Rb3KCd2Ge2 (Pm)

This crystal was modelled from Rb3KCd2Sn2 (Pm) by replacing Sn by Ge.

How was it computed?
The geometry is from HSE06 (VASP, 500 eV cutoff) under symmetry constraints. Single-point runs followed with MS2 (VASP). Values from r2SCAN (VASP) and the machine-learned potential SevenNet-0 follow a separate relaxation.

Computing times, on virtual CPUs of a shared Intel Xeon server
Method | k-points | One run
HSE06 (VASP) | 3×3×3 | 7 min on 16 CPUs
r2SCAN (VASP) | 4×4×4 | 5.5 min on 2 CPUs
MS2 (VASP) | 4×4×4 | 6.8 min on 2 CPUs
HLE17 (VASP) | 4×4×4 | 9.3 min on 2 CPUs
r2SCANh (VASP) | 2×2×2 | 3.6 min on 6 CPUs
SevenNet-0 | n/a | under 1 s on 1 CPU
One run is the wall time to compute the 8-atom cell from scratch, at fixed geometry with those k-points, plus any analysis of its bands, orbitals and charges, which differs between methods. Semilocal runs correct the energies, forces and stresses of HSE06 (VASP) for a coarse k-mesh, and a single run's time leaves them out.

The HSE06 k-mesh is coarse, which can put its gap about 0.05 eV off.

Where are the atoms?
The crystal is monoclinic, Pm (No. 6), with a = 6.872 Å, b = 6.526 Å, c = 6.942 Å, β = 105.7°. Its sites are K 1b (0.291, 1/2, 0.294); Rb 1a (0.015, 0, 0.014), 1a (0.670, 0, 0.350), 1b (0.946, 1/2, 0.632); Cd 2c (0.479, 0.250, 0.820); Ge 1a (0.234, 0, 0.572), 1b (0.717, 1/2, 0.073).

What does the calculation predict?
Band gap (eV): HSE06 gives 0.51, r2SCAN gives 0.34, MS2 gives 0.28
Formation energy (eV/atom): HSE06 gives −0.114, r2SCAN gives −0.194, SevenNet-0 gives −0.113
Volume per atom (Å³): HSE06 gives 37.47, r2SCAN gives 36.46, SevenNet-0 gives 37.28
Bulk modulus (GPa): SevenNet-0 gives 12
Harmonic-mean electron mass (m_e): r2SCAN gives 0.568
Harmonic-mean hole mass (m_e): r2SCAN gives 1.07

In HSE06 the gap is indirect. Local-orbital LDA in the program SIESTA disagrees on the volume per atom, giving 32.72 Å³.

What is known of its stability?
At 0 K, SevenNet-0 finds no imaginary vibration in a supercell of 64 atoms.